Relaxed structures: Rh2S3

In Rh2S3, one S atom in 24 (site 1 of 2) was replaced by O or P. All runs used one cell of 40 atoms, in which the atoms and the lattice relaxed.

Rh2S3 (Pbcn), relaxed in r2SCAN:
{"group": "Pbcn", "cell": {"a": 8.513, "b": 6.005, "c": 6.164}, "sites": [["Rh", "8d", 0.1064, 0.2487, 0.0326], ["S", "4c", 0, 0.4519, 0.75], ["S", "8d", 0.1515, 0.1092, 0.3934]]}

Rh2S3 (Pbcn), relaxed in PBEsol:
{"group": "Pbcn", "cell": {"a": 8.416, "b": 5.961, "c": 6.096}, "sites": [["Rh", "8d", 0.1076, 0.2487, 0.5321], ["S", "4c", 0, 0.454, 0.25], ["S", "8d", 0.1514, 0.1095, 0.893]]}

Rh2S3 (Pbcn), relaxed in r2SCAN+rVV10:
{"group": "Pbcn", "cell": {"a": 8.485, "b": 5.988, "c": 6.144}, "sites": [["Rh", "8d", 0.1067, 0.2487, 0.0327], ["S", "4c", 0, 0.4518, 0.75], ["S", "8d", 0.1517, 0.1092, 0.3934]]}

O substituting for S (site 1 of 2) in Rh2S3 (Pbcn), 1 in 24, relaxed in r2SCAN:
{"group": "C2", "cell": {"a": 12.238, "b": 11.941, "c": 10.424, "beta": 125.39}, "sites": [["O", "2a", 0, 0.4003, 0], ["Rh", "4c", 0.0552, 0.7496, 0.3925], ["Rh", "4c", 0.0553, 0.2507, 0.3926], ["Rh", "4c", 0.0855, 0.4979, 0.9019], ["Rh", "4c", 0.0895, 0.0016, 0.8935], ["Rh", "4c", 0.1603, 0.2496, 0.1048], ["Rh", "4c", 0.1622, 0.75, 0.1068], ["Rh", "4c", 0.194, 0.4999, 0.6066], ["Rh", "4c", 0.1947, 0.999, 0.6067], ["S", "2a", 0, 0.9002, 0], ["S", "2b", 0, 0.1006, 0.5], ["S", "2b", 0, 0.6005, 0.5], ["S", "4c", 0.0035, 0.1812, 0.1507], ["S", "4c", 0.0044, 0.6789, 0.1497], ["S", "4c", 0.1015, 0.4291, 0.3437], ["S", "4c", 0.1019, 0.9297, 0.3472], ["S", "4c", 0.1474, 0.3205, 0.6521], ["S", "4c", 0.1477, 0.8193, 0.6518], ["S", "4c", 0.2444, 0.5716, 0.8508], ["S", "4c", 0.2481, 0.0697, 0.8473], ["S", "4c", 0.2483, 0.3518, 0.0011], ["S", "4c", 0.2498, 0.1491, 0.5001]]}

O substituting for S (site 1 of 2) in Rh2S3 (Pbcn), 1 in 24, relaxed in PBEsol:
{"group": "C2", "cell": {"a": 12.107, "b": 11.858, "c": 10.309, "beta": 125.4}, "sites": [["O", "2a", 0, 0.3988, 0], ["Rh", "4c", 0.0548, 0.7497, 0.3912], ["Rh", "4c", 0.0548, 0.2507, 0.3914], ["Rh", "4c", 0.0848, 0.4982, 0.9], ["Rh", "4c", 0.0885, 0.0016, 0.8923], ["Rh", "4c", 0.1612, 0.2495, 0.1061], ["Rh", "4c", 0.1632, 0.7502, 0.108], ["Rh", "4c", 0.1942, 0.4999, 0.6081], ["Rh", "4c", 0.1952, 0.9989, 0.6079], ["S", "2a", 0, 0.8991, 0], ["S", "2b", 0, 0.1014, 0.5], ["S", "2b", 0, 0.6017, 0.5], ["S", "4c", 0.0036, 0.1812, 0.1505], ["S", "4c", 0.0044, 0.679, 0.1497], ["S", "4c", 0.1013, 0.4295, 0.344], ["S", "4c", 0.1022, 0.9299, 0.3472], ["S", "4c", 0.1472, 0.3203, 0.6521], ["S", "4c", 0.1478, 0.8191, 0.652], ["S", "4c", 0.244, 0.5712, 0.8508], ["S", "4c", 0.2479, 0.0697, 0.8477], ["S", "4c", 0.2483, 0.3528, 0.0011], ["S", "4c", 0.2498, 0.1481, 0.5]]}

O substituting for S (site 1 of 2) in Rh2S3 (Pbcn), 1 in 24, relaxed in r2SCAN+rVV10:
{"group": "C2", "cell": {"a": 12.199, "b": 11.907, "c": 10.39, "beta": 125.39}, "sites": [["O", "2a", 0, 0.3997, 0], ["Rh", "4c", 0.055, 0.7496, 0.3922], ["Rh", "4c", 0.0551, 0.2507, 0.3924], ["Rh", "4c", 0.0853, 0.4978, 0.9016], ["Rh", "4c", 0.0894, 0.0016, 0.8932], ["Rh", "4c", 0.1603, 0.2498, 0.1051], ["Rh", "4c", 0.1623, 0.7501, 0.1071], ["Rh", "4c", 0.1941, 0.4999, 0.607], ["Rh", "4c", 0.1949, 0.999, 0.6069], ["S", "2a", 0, 0.9003, 0], ["S", "2b", 0, 0.1006, 0.5], ["S", "2b", 0, 0.6004, 0.5], ["S", "4c", 0.0035, 0.1811, 0.1509], ["S", "4c", 0.0045, 0.6788, 0.1499], ["S", "4c", 0.1013, 0.4291, 0.3435], ["S", "4c", 0.1018, 0.9297, 0.3469], ["S", "4c", 0.1475, 0.3206, 0.6524], ["S", "4c", 0.1479, 0.8193, 0.6521], ["S", "4c", 0.2442, 0.5717, 0.8505], ["S", "4c", 0.2481, 0.0697, 0.8471], ["S", "4c", 0.2483, 0.3518, 0.0011], ["S", "4c", 0.2498, 0.1491, 0.5]]}

P substituting for S (site 1 of 2) in Rh2S3 (Pbcn), 1 in 24, relaxed in r2SCAN:
{"group": "C2", "cell": {"a": 12.271, "b": 12.056, "c": 10.495, "beta": 125.72}, "sites": [["P", "2a", 0, 0.3953, 0], ["Rh", "4c", 0.0558, 0.7503, 0.3935], ["Rh", "4c", 0.0558, 0.2509, 0.3934], ["Rh", "4c", 0.082, 0.4989, 0.8914], ["Rh", "4c", 0.0894, 0.001, 0.895], ["Rh", "4c", 0.1626, 0.7493, 0.1066], ["Rh", "4c", 0.1627, 0.2524, 0.1074], ["Rh", "4c", 0.193, 0.9998, 0.6052], ["Rh", "4c", 0.1952, 0.4988, 0.6072], ["S", "2a", 0, 0.8989, 0], ["S", "2b", 0, 0.1024, 0.5], ["S", "2b", 0, 0.6007, 0.5], ["S", "4c", 0.0022, 0.1809, 0.1508], ["S", "4c", 0.0032, 0.6793, 0.1511], ["S", "4c", 0.1009, 0.9297, 0.3476], ["S", "4c", 0.1035, 0.429, 0.3476], ["S", "4c", 0.1482, 0.8209, 0.6515], ["S", "4c", 0.1482, 0.3203, 0.6514], ["S", "4c", 0.2468, 0.5692, 0.8475], ["S", "4c", 0.2483, 0.3526, 0.9993], ["S", "4c", 0.2485, 0.0698, 0.8495], ["S", "4c", 0.2497, 0.1484, 0.4992]]}

P substituting for S (site 1 of 2) in Rh2S3 (Pbcn), 1 in 24, relaxed in PBEsol:
{"group": "C2", "cell": {"a": 12.134, "b": 11.972, "c": 10.377, "beta": 125.71}, "sites": [["P", "2a", 0, 0.3945, 0], ["Rh", "4c", 0.0553, 0.7503, 0.3922], ["Rh", "4c", 0.0555, 0.2509, 0.3921], ["Rh", "4c", 0.082, 0.4995, 0.8902], ["Rh", "4c", 0.0881, 0.001, 0.8933], ["Rh", "4c", 0.1635, 0.7495, 0.1079], ["Rh", "4c", 0.1642, 0.2516, 0.109], ["Rh", "4c", 0.1933, 0.9998, 0.6065], ["Rh", "4c", 0.1955, 0.4986, 0.6081], ["S", "2a", 0, 0.8978, 0], ["S", "2b", 0, 0.1035, 0.5], ["S", "2b", 0, 0.6016, 0.5], ["S", "4c", 0.0025, 0.1811, 0.1506], ["S", "4c", 0.0031, 0.6796, 0.1509], ["S", "4c", 0.1011, 0.9298, 0.3478], ["S", "4c", 0.1037, 0.4292, 0.3477], ["S", "4c", 0.1479, 0.3201, 0.6512], ["S", "4c", 0.1479, 0.8206, 0.6513], ["S", "4c", 0.2467, 0.569, 0.8479], ["S", "4c", 0.2483, 0.0698, 0.8497], ["S", "4c", 0.2484, 0.3537, 0.9994], ["S", "4c", 0.2497, 0.1473, 0.4993]]}

P substituting for S (site 1 of 2) in Rh2S3 (Pbcn), 1 in 24, relaxed in r2SCAN+rVV10:
{"group": "C2", "cell": {"a": 12.231, "b": 12.024, "c": 10.46, "beta": 125.72}, "sites": [["P", "2a", 0, 0.3953, 0], ["Rh", "4c", 0.0556, 0.7502, 0.3932], ["Rh", "4c", 0.0557, 0.2509, 0.3931], ["Rh", "4c", 0.082, 0.499, 0.8912], ["Rh", "4c", 0.0892, 0.001, 0.8946], ["Rh", "4c", 0.1627, 0.7494, 0.1069], ["Rh", "4c", 0.1629, 0.2522, 0.1078], ["Rh", "4c", 0.1932, 0.9998, 0.6055], ["Rh", "4c", 0.1954, 0.4988, 0.6075], ["S", "2a", 0, 0.8989, 0], ["S", "2b", 0, 0.1024, 0.5], ["S", "2b", 0, 0.6006, 0.5], ["S", "4c", 0.0023, 0.1808, 0.151], ["S", "4c", 0.0032, 0.6793, 0.1513], ["S", "4c", 0.1007, 0.9297, 0.3474], ["S", "4c", 0.1034, 0.429, 0.3475], ["S", "4c", 0.1483, 0.8208, 0.6516], ["S", "4c", 0.1483, 0.3203, 0.6516], ["S", "4c", 0.2467, 0.5692, 0.8474], ["S", "4c", 0.2483, 0.3526, 0.9993], ["S", "4c", 0.2484, 0.0699, 0.8493], ["S", "4c", 0.2497, 0.1484, 0.4992]]}
